Relaxed structures: Cu2ZnSiS4

In Cu2ZnSiS4, every Cu atom was replaced by Li, Ag or Au. Each began in the structure of Cu2ZnSiS4, and the atoms and the lattice relaxed within its symmetry.

Cu2ZnSiS4 (I-42m), relaxed in vdW-DF2 (VASP):
{"group": "I-42m", "cell": {"a": 5.403, "c": 10.913}, "sites": [["Cu", "4d", 0, 0.5, 0.25], ["S", "8i", 0.2306, 0.2306, 0.6208], ["Si", "2b", 0, 0, 0.5], ["Zn", "2a", 0, 0, 0]]}

Cu2ZnSiS4 (I-42m), relaxed in WC (GPAW):
{"group": "I-42m", "cell": {"a": 5.207, "c": 10.431}, "sites": [["Cu", "4d", 0, 0.5, 0.25], ["S", "8i", 0.2351, 0.2351, 0.6238], ["Si", "2b", 0, 0, 0.5], ["Zn", "2a", 0, 0, 0]]}

Cu2ZnSiS4 (I-42m), relaxed in r2SCAN+SOC (our DFT code):
{"group": "I-42m", "cell": {"a": 5.225, "c": 10.485}, "sites": [["Cu", "4d", 0, 0.5, 0.25], ["S", "8i", 0.2333, 0.2333, 0.6228], ["Si", "2b", 0, 0, 0.5], ["Zn", "2a", 0, 0, 0]]}

Li2ZnSiS4 (I-42m), relaxed in PBEsol (our DFT code):
{"group": "I-42m", "cell": {"a": 5.172, "c": 11.236}, "sites": [["Li", "4d", 0, 0.5, 0.25], ["S", "8i", 0.2329, 0.2329, 0.6153], ["Si", "2b", 0, 0, 0.5], ["Zn", "2a", 0, 0, 0]]}

Li2ZnSiS4 (I-42m), relaxed in vdW-DF2 (VASP):
{"group": "I-42m", "cell": {"a": 5.357, "c": 11.26}, "sites": [["Li", "4d", 0, 0.5, 0.25], ["S", "8i", 0.2286, 0.2286, 0.6175], ["Si", "2b", 0, 0, 0.5], ["Zn", "2a", 0, 0, 0]]}

Li2ZnSiS4 (I-42m), relaxed in WC (GPAW):
{"group": "I-42m", "cell": {"a": 5.176, "c": 11.332}, "sites": [["Li", "4d", 0, 0.5, 0.25], ["S", "8i", 0.2331, 0.2331, 0.6143], ["Si", "2b", 0, 0, 0.5], ["Zn", "2a", 0, 0, 0]]}

Li2ZnSiS4 (I-42m), relaxed in r2SCAN+SOC (our DFT code):
{"group": "I-42m", "cell": {"a": 5.209, "c": 11.251}, "sites": [["Li", "4d", 0, 0.5, 0.25], ["S", "8i", 0.2315, 0.2315, 0.6146], ["Si", "2b", 0, 0, 0.5], ["Zn", "2a", 0, 0, 0]]}

Li2ZnSiS4 (I-42m), relaxed in HSE06 (VASP):
{"group": "I-42m", "cell": {"a": 5.221, "c": 11.234}, "sites": [["Li", "4d", 0, 0.5, 0.25], ["S", "8i", 0.2299, 0.2299, 0.6148], ["Si", "2b", 0, 0, 0.5], ["Zn", "2a", 0, 0, 0]]}

Ag2ZnSiS4 (I-42m), relaxed in vdW-DF2 (VASP):
{"group": "I-42m", "cell": {"a": 5.429, "c": 12.501}, "sites": [["Ag", "4d", 0, 0.5, 0.25], ["S", "8i", 0.2294, 0.2294, 0.6039], ["Si", "2b", 0, 0, 0.5], ["Zn", "2a", 0, 0, 0]]}

Ag2ZnSiS4 (I-42m), relaxed in WC (GPAW):
{"group": "I-42m", "cell": {"a": 5.243, "c": 11.777}, "sites": [["Ag", "4d", 0, 0.5, 0.25], ["S", "8i", 0.234, 0.234, 0.608], ["Si", "2b", 0, 0, 0.5], ["Zn", "2a", 0, 0, 0]]}

Ag2ZnSiS4 (I-42m), relaxed in r2SCAN+SOC (our DFT code):
{"group": "I-42m", "cell": {"a": 5.255, "c": 12.025}, "sites": [["Ag", "4d", 0, 0.5, 0.25], ["S", "8i", 0.2322, 0.2322, 0.6056], ["Si", "2b", 0, 0, 0.5], ["Zn", "2a", 0, 0, 0]]}

Ag2ZnSiS4 (I-42m), relaxed in HSE06 (VASP):
{"group": "I-42m", "cell": {"a": 5.288, "c": 12.029}, "sites": [["Ag", "4d", 0, 0.5, 0.25], ["S", "8i", 0.2304, 0.2304, 0.6052], ["Si", "2b", 0, 0, 0.5], ["Zn", "2a", 0, 0, 0]]}

Au2ZnSiS4 (I-42m), unstable to distortion according to a learned potential, relaxed in vdW-DF2 (VASP):
{"group": "I-42m", "cell": {"a": 5.446, "c": 12.394}, "sites": [["Au", "4d", 0, 0.5, 0.25], ["S", "8i", 0.2305, 0.2305, 0.6046], ["Si", "2b", 0, 0, 0.5], ["Zn", "2a", 0, 0, 0]]}

Au2ZnSiS4 (I-42m), unstable to distortion according to a learned potential, relaxed in WC (GPAW):
{"group": "I-42m", "cell": {"a": 5.287, "c": 11.551}, "sites": [["Au", "4d", 0, 0.5, 0.25], ["S", "8i", 0.2347, 0.2347, 0.609], ["Si", "2b", 0, 0, 0.5], ["Zn", "2a", 0, 0, 0]]}

Au2ZnSiS4 (I-42m), unstable to distortion according to a learned potential, relaxed in r2SCAN+SOC (our DFT code):
{"group": "I-42m", "cell": {"a": 5.298, "c": 11.593}, "sites": [["Au", "4d", 0, 0.5, 0.25], ["S", "8i", 0.2331, 0.2331, 0.6084], ["Si", "2b", 0, 0, 0.5], ["Zn", "2a", 0, 0, 0]]}

Au2ZnSiS4 (I-42m), unstable to distortion according to a learned potential, relaxed in HSE06 (VASP):
{"group": "I-42m", "cell": {"a": 5.325, "c": 11.62}, "sites": [["Au", "4d", 0, 0.5, 0.25], ["S", "8i", 0.231, 0.231, 0.6078], ["Si", "2b", 0, 0, 0.5], ["Zn", "2a", 0, 0, 0]]}
